Relaxed structures: LaTaN2O

Films of LaTaN2O with (110) faces were cut to different thicknesses. Each has the bulk's composition, and bare surfaces. Indices refer to the conventional cell of the ordered crystal (Fmmm). On the tetragonal axes of the simpler crystal in which N and O aren't told apart, (110) is of the type {100}. The in-plane lattice was held at the bulk's, and all atoms relaxed.

The (110) surface of LaTaN2O (Fmmm), 5.6 Å film, relaxed in PBEsol (Quantum ESPRESSO):
20
Lattice="8.2374 0 0 0 5.5881 0 0 0 17.8781" pbc="T T F"
N 0 4.234 6.55
O 4.119 1.699 6.734
La 2.011 3.002 7.283
La 6.227 3.002 7.283
Ta 0 5.519 7.892
Ta 4.119 0.3 7.996
N 2.093 5.57 8.042
N 6.145 5.57 8.042
N 0 1.948 8.088
O 4.119 3.861 8.221
O 0 4.646 9.657
N 4.119 0.97 9.79
N 2.026 2.936 9.836
N 6.211 2.936 9.836
Ta 0 2.618 9.882
Ta 4.119 2.988 9.986
La 2.108 5.504 10.595
La 6.129 5.504 10.595
O 0 1.219 11.144
N 4.119 4.273 11.328

The (110) surface of LaTaN2O (Fmmm), 8.4 Å film, relaxed in PBEsol (Quantum ESPRESSO):
30
Lattice="8.2374 0 0 0 5.5881 0 0 0 20.6762" pbc="T T F"
O 4.119 1.794 6.615
N 0 3.802 6.611
La 1.996 2.804 7.542
La 6.242 2.804 7.542
Ta 0 5.414 7.563
N 2.076 5.57 7.602
N 6.162 5.57 7.602
Ta 4.119 0.235 7.668
N 0 1.802 8.599
O 4.119 3.855 8.562
O 0 4.628 9.322
N 4.119 1.079 9.351
La 2.028 0.083 10.338
La 6.209 0.083 10.338
Ta 0 2.877 10.338
N 2.067 2.877 10.338
Ta 4.119 2.877 10.338
N 6.171 2.877 10.338
N 4.119 4.675 11.325
O 0 1.126 11.354
O 4.119 1.898 12.114
N 0 3.952 12.077
Ta 4.119 5.519 13.008
N 2.076 0.184 13.075
N 6.162 0.184 13.075
Ta 0 0.34 13.113
La 1.996 2.95 13.134
La 6.242 2.95 13.134
N 0 1.952 14.065
O 4.119 3.96 14.061

The (110) surface of LaTaN2O (Fmmm), 11.2 Å film, relaxed in PBEsol (Quantum ESPRESSO):
40
Lattice="8.2374 0 0 0 5.5881 0 0 0 23.4743" pbc="T T F"
O 4.119 1.796 6.604
N 0 3.798 6.628
La 2.013 2.802 7.523
La 6.225 2.802 7.523
Ta 0 5.392 7.605
N 2.072 5.567 7.629
N 6.165 5.567 7.629
Ta 4.119 0.246 7.683
O 4.119 3.858 8.524
N 0 1.8 8.569
N 4.119 1.067 9.363
O 0 4.62 9.367
Ta 0 2.77 10.276
N 2.059 2.883 10.29
N 6.179 2.883 10.29
Ta 4.119 2.976 10.314
La 2.067 0.058 10.37
La 6.17 0.058 10.37
O 0 1.143 11.418
N 4.119 4.616 11.397
O 4.119 1.858 12.056
N 0 3.973 12.077
La 2.052 2.943 13.104
La 6.186 2.943 13.104
Ta 0 0.025 13.161
N 2.06 0.119 13.184
N 6.177 0.119 13.184
Ta 4.119 0.231 13.198
N 0 1.935 14.112
O 4.119 3.969 14.107
N 4.119 1.201 14.906
O 0 4.731 14.95
Ta 0 2.756 15.791
N 2.046 3.022 15.845
N 6.191 3.022 15.845
Ta 4.119 3.198 15.869
La 2.106 0.199 15.951
La 6.131 0.199 15.951
N 4.119 4.791 16.847
O 0 1.206 16.87
